Crystal record: BaSrMg4 (P63mc)

BaSrMg4 was derived from CaMg2 (P63/mmc) by replacing 50% of the Ca by Sr in an ordered pattern, then replacing Ca by Ba.

We optimised the atoms and lattice with plane-wave PBEsol in VASP, keeping the symmetry. For comparison we relaxed it with the machine-learned potential PET-OMat-S and r2SCAN+rVV10 (VASP).

Computing times, on virtual CPUs of a shared server
Method | k-points | One run
PBEsol (VASP) | 5×5×3 | 1.7 min on 2 CPUs
r2SCAN+rVV10 (VASP) | 5×5×3 | 2.8 min on 12 CPUs
PET-OMat-S | n/a | under 1 s on 1 CPU
One run is the wall time to compute the 12-atom cell from scratch, at fixed geometry with those k-points, plus any analysis of its bands, orbitals and charges, which differs between methods.

The density of states is a broadened average over interpolated bands, and can be 20% or more from the value at the Fermi level itself.

Formation energy (eV/atom): PBEsol gives −0.102, PET-OMat-S gives −0.093
Volume per atom (Å³): PBEsol gives 31.40, PET-OMat-S gives 32.41, r2SCAN+rVV10 gives 32.17
Bulk modulus (GPa): PET-OMat-S gives 23
Density of states within 0.4 eV of E_F (states/eV per atom): PBEsol gives 0.81, r2SCAN+rVV10 gives 0.74

It has no band gap in PBEsol.

At 0 K, PET-OMat-S finds no imaginary vibration in a supercell of 48 atoms.

data_BaSrMg4
_symmetry_space_group_name_H-M 'P63mc'
_symmetry_Int_Tables_number 186
_cell_length_a 6.47
_cell_length_b 6.47
_cell_length_c 10.392
_cell_angle_alpha 90
_cell_angle_beta 90
_cell_angle_gamma 120
loop_
_atom_site_label
_atom_site_fract_x
_atom_site_fract_y
_atom_site_fract_z
Mg1 0.3305 0.1653 0.2499
Mg2 0 0 0.4991
Sr1 0.3333 0.6667 0.4418
Ba1 0.3333 0.6667 0.0595